AgVS2 (R3m)

AgVS2 was modelled from NaVS2 (R3m) by replacing Na by Ag.

PBEsol: plane-wave DFT (VASP), gave the structure
PET-OMat-S: machine-learned potential, relaxed for itself

Computing times, on virtual CPUs of a shared Intel Xeon server
Method | k-points | One run
PBEsol (VASP) | 12×12×12 | 1.8 min on 1 CPU
SCAN (VASP) | 12×12×12 | 3.9 min on 2 CPUs
PET-OMat-S | n/a | under 1 s on 1 CPU
One run is the wall time to compute the 4-atom cell from scratch, at fixed geometry with those k-points, plus any analysis of its bands, orbitals and charges, which differs between methods.

The cell's proportions changed by 26% as it relaxed. A machine-learned potential finds that this structure, once disturbed, distorts and gains at least 132 meV per atom. The formation energy's elemental references include the S8 molecule. The Fermi velocity is from interpolated bands, which at times puts it 10 to 20% too low. The density of states is a broadened average over interpolated bands, and can be 20% or more from the value at the Fermi level itself.

Formation energy (eV/atom): PBEsol gives −0.586, PET-OMat-S gives −0.514
Volume per atom (Å³): PBEsol gives 15.56, PET-OMat-S gives 16.94
Density of states at E_F (states/eV per atom): PBEsol gives 0.49
Mean Fermi velocity (10⁵ m/s): PBEsol gives 3.5

It has no band gap in PBEsol, and the states at the Fermi level are mainly V d.

At 0 K, PET-OMat-S finds it unstable, with imaginary vibration at the zone centre (down to 44i cm⁻¹).

The crystal is trigonal (R3m). Its primitive cell in fractional coordinates:
a, b, c = 3.115, 3.115, 7.62 Å; α, β, γ = 90°, 101.79°, 120°
Ag 0.3266 0.1633 0.4899
S 0.1968 0.5984 0.7952
S 0.7984 0.3992 0.1976
V 0.9981 0.9991 0.9972